Crystal record: Ti2VPtN (P4/mmm)

The starting structure is a calculated one from the Alexandria database (agm001617696).

We optimised the atoms and lattice with plane-wave r2SCAN in VASP, keeping the symmetry. For comparison we relaxed it with PBEsol (GPAW), the machine-learned potential PET-OMAD-S and rVV10 (Quantum ESPRESSO).

Computing times, on virtual CPUs of a shared Intel Xeon server
Method | k-points | One run
r2SCAN (VASP) | 9×9×10 | not given
r2SCAN (GPAW) | 9×9×10 | 1.9 min on 8 CPUs
PBEsol (GPAW) | 9×9×10 | 3 min on 2 CPUs
rVV10 (Quantum ESPRESSO) | 9×9×10 | not given
SCAN (VASP) | 9×9×10 | not given
OFR2 (VASP) | 9×9×10 | not given
PET-OMAD-S | n/a | under 1 s on 1 CPU
PBEsol+DMFT (w2dynamics) | 12×12×12 | not given
One run is the wall time to compute the 5-atom cell from scratch, at fixed geometry with those k-points, plus any analysis of its bands, orbitals and charges, which differs between methods. DMFT's k-points and times are for primitive cells, which can have fewer atoms, and one run covers its bands and all the iterations of its loop.

A machine-learned potential finds that this structure, once disturbed, distorts and gains at least 11 meV per atom. The density of states is a broadened average over interpolated bands, and can be 20% or more from the value at the Fermi level itself.

data_Ti2VPtN
_symmetry_space_group_name_H-M 'P4/mmm'
_symmetry_Int_Tables_number 123
_cell_length_a 4.126
_cell_length_b 4.126
_cell_length_c 3.843
_cell_angle_alpha 90
_cell_angle_beta 90
_cell_angle_gamma 90
loop_
_atom_site_label
_atom_site_fract_x
_atom_site_fract_y
_atom_site_fract_z
N1 0 0 0.5
Ti1 0 0.5 0.5
V1 0 0 0
Pt1 0.5 0.5 0

Formation energy (eV/atom): r2SCAN gives −1.211, PBEsol gives −1.149, PET-OMAD-S gives −1.178
Volume per atom (Å³): r2SCAN gives 13.09, PBEsol gives 12.86, PET-OMAD-S gives 12.73, rVV10 gives 13.43
Bulk modulus (GPa): PET-OMAD-S gives 212
Density of states at E_F (states/eV per atom): r2SCAN gives 0.58, PBEsol gives 0.72, rVV10 gives 0.76

It has no band gap in r2SCAN, and the states at the Fermi level are mainly V d and Ti d. The hybrid HSE06 in the program VASP has no result, as it failed a test of convergence. The hybrid N12-SX in the program VASP has no result, as it failed a test of convergence. Dynamical mean-field theory (PBEsol+DMFT in w2dynamics; U = 4.6 eV and J = 0.57 eV on Ti d; U = 5.8 eV and J = 0.64 eV on V d; a static U of 6 eV on N p) describes the paramagnet at 600 K. Such results depend on U and J, and some true Mott insulators stay metals. The paramagnet is a Fermi liquid. It has a mass enhancement of 1.6 and unscreened d moments of up to 0.7 μB.

At 0 K, PET-OMAD-S finds it unstable, with imaginary vibration in a supercell of 40 atoms (down to 92i cm⁻¹).